Crystal record: HfTiNi2Si2 (R3m)

The starting structure is that of TiPtSi (F-43m), with Pt replaced by Ni and half of the Ti replaced by Hf in one ordered arrangement.

Method
Structure relaxed by HSE06 in the program VASP. Relaxed separately: r2SCAN (VASP), the machine-learned potential MACE-MPA-0+D3(BJ) and TM (VASP).

Computing times, on virtual CPUs of a shared Intel Xeon server
Method | k-points | One run
HSE06 (VASP) | 4×4×4 | not given
r2SCAN (VASP) | 8×8×8 | not given
TM (VASP) | 8×8×8 | not given
SCAN (GPAW) | 8×8×8 | 11 min on 4 CPUs
DD-r2SCANH (VASP) | 4×4×4 | not given
MACE-MPA-0+D3(BJ) | n/a | under 1 s on 1 CPU
PBEsol+DMFT (w2dynamics) | 10×10×10 | not given
One run is the wall time to compute the 6-atom cell from scratch, at fixed geometry with those k-points, plus any analysis of its bands, orbitals and charges, which differs between methods. One run of DD-r2SCANH (VASP) leaves out the run for its permittivity. Semilocal runs correct the energies, forces and stresses of HSE06 (VASP) for a coarse k-mesh, and a single run's time leaves them out. DMFT's k-points and times are for primitive cells, which can have fewer atoms, and one run covers its bands and all the iterations of its loop.

The properties listed below are for a state with no moment on Ni. TM is Tao and Mo's meta-GGA, which comes from an expansion of the density matrix. TM typically makes a semiconductor's gap 1.0 eV too narrow. The HSE06 k-mesh is coarse, which can put its gap about 0.05 eV off.

Structure
{"space_group": "R3m (No. 160, hexagonal axes)", "abc_angstrom": [3.976, 3.976, 19.54], "angles": [90, 90, 120], "sites": [["Si", "3a", 0, 0, 0.9974], ["Si", "3a", 0, 0, 0.5032], ["Ti", "3a", 0, 0, 0.2504], ["Ni", "3a", 0, 0, 0.8774], ["Ni", "3a", 0, 0, 0.3716], ["Hf", "3a", 0, 0, 0.7499]]}

Stability
At 0 K, PBEsol in the program VASP finds no imaginary vibration at the zone centre.

Properties
Property | Method and value
Band gap (eV) | HSE06 gives 0.97, r2SCAN gives 0.83, TM gives 0.71
Formation energy (eV/atom) | HSE06 gives −0.848, r2SCAN gives −0.829, MACE-MPA-0+D3(BJ) gives −0.775, TM gives −0.786
Volume per atom (Å³) | HSE06 gives 14.86, r2SCAN gives 15.00, MACE-MPA-0+D3(BJ) gives 14.75, TM gives 14.84
Bulk modulus (GPa) | MACE-MPA-0+D3(BJ) gives 169
Harmonic-mean electron mass (m_e) | HSE06 gives 0.565, r2SCAN gives 0.780, TM gives 0.737
Harmonic-mean hole mass (m_e) | HSE06 gives 0.68, r2SCAN gives 0.81, TM gives 0.90

In HSE06 the gap is indirect; the valence edge is mainly Ti d and Hf d. Dynamical mean-field theory (PBEsol+DMFT in w2dynamics; U = 8.5 eV and J = 0.93 eV on Ni d; U = 3.7 eV and J = 0.57 eV on Ti d) describes the paramagnet at 600 K. Such results depend on U and J, and a gap is typically 0.6 eV off. The paramagnet is an insulator, whose states are 46% Ti and Ni d just below the gap and 62% just above. It has a gap of about 0.6 eV and no large unscreened d moment.